Computed properties of Ba3HfTiO7 (I4mm)

Ba3HfTiO7 was modelled from Sr3HfTiO7 (I4mm; itself made from Sr3Ti2O7 by substitution) by replacing Sr by Ba.

Method
VASP relaxed the cell in r2SCAN, with PBE PAW potentials (O, Ti_sv, Ba_sv_GW, Hf_pv), a 520 eV cutoff, Gaussian smearing of 0.02 eV. That geometry also served for the hybrid PBE0 (VASP). A copy was also relaxed with PBEsol (Quantum ESPRESSO).

Computing times, on virtual CPUs of a shared Intel Xeon server
Method | k-points | One run
r2SCAN (VASP) | 6×6×6 | not given
PBEsol (Quantum ESPRESSO) | 6×6×6 | 3.4 min on 8 CPUs
PBE0 (VASP) | 3×3×3 | not given
One run is the wall time to compute the 12-atom cell from scratch, at fixed geometry with those k-points, plus any analysis of its bands, orbitals and charges, which differs between methods.

A machine-learned potential finds that this structure, once disturbed, distorts and gains at least 9 meV per atom.

Structure
The crystal is tetragonal (I4mm). Its primitive cell in fractional coordinates:
a, b, c = 4.096, 4.096, 11.135 Å; α, β, γ = 100.6°, 79.4°, 90°
O 0.4044 0.0956 0.1911
O 0.8141 0.1859 0.3718
O 0.9961 0.0039 0.0078
O 0.0948 0.4052 0.8103
O 0.5948 0.9052 0.8103
O 0.9044 0.5956 0.1911
O 0.1921 0.8079 0.6159
Ti 0.9035 0.0965 0.1931
Ba 0.3177 0.6823 0.3646
Ba 0.496 0.504 0.0081
Ba 0.687 0.313 0.626
Hf 0.0951 0.9049 0.8099

Stability
At 0 K, the machine-learned potential MACE-MPA-0 finds it unstable, with imaginary vibration at the zone centre (down to 255i cm⁻¹).

Properties
Method | Band gap (eV) | Formation energy (eV/atom) | Volume per atom (Å³) | Harmonic-mean electron mass (m_e)
r2SCAN | 2.30 | −3.488 | 15.03 | 0.751
PBE0 | 4.03 | n/a | n/a | n/a
PBEsol | 1.90 | −3.239 | 14.89 | n/a

In r2SCAN the gap is indirect; the valence edge is mainly O p; the conduction edge is mainly Ti d. mBJ in the program VASP has no result, as it failed a test of convergence.